Computed properties of VPtNi (Imm2)

The starting structure is that of VNi2 (Immm), with half of the Ni replaced by Pt in one ordered arrangement.

The geometry is from PBE (VASP, 500 eV cutoff) under symmetry constraints.

Computing times, on virtual CPUs of a shared server
Method | k-points | One run
PBE (VASP) | 14×14×14 | 2.5 min on 1 CPU
One run is the wall time to compute the 3-atom cell from scratch, at fixed geometry with those k-points, plus any analysis of its bands, orbitals and charges, which differs between methods.

The density of states is a broadened average over interpolated bands, and can be 20% or more from the value at the Fermi level itself. The properties listed below are for a state with no moment on Ni. The Fermi velocity is from interpolated bands, which at times puts it 10 to 20% too low.

The crystal is orthorhombic (Imm2). Its primitive cell in POSCAR format:
VPtNi
1.0
-2.688 0 0
0 3.6581 0
1.344 -1.8291 -4.0104
V Ni Pt
1 1 1
Direct
0.0046 0.0046 0.0092
0.6615 0.6615 0.3231
0.3338 0.3338 0.6677

Property | PBE
Formation energy (eV/atom) | −0.442
Volume per atom (Å³) | 13.14
Density of states at E_F (states/eV per atom) | 0.84
Mean Fermi velocity (10⁵ m/s) | 3.5

It has no band gap in PBE, and the states at the Fermi level are mainly V d and Ni d. The machine-learned potential SevenNet-l3i5 has no result, as it relaxes the parent to another structure.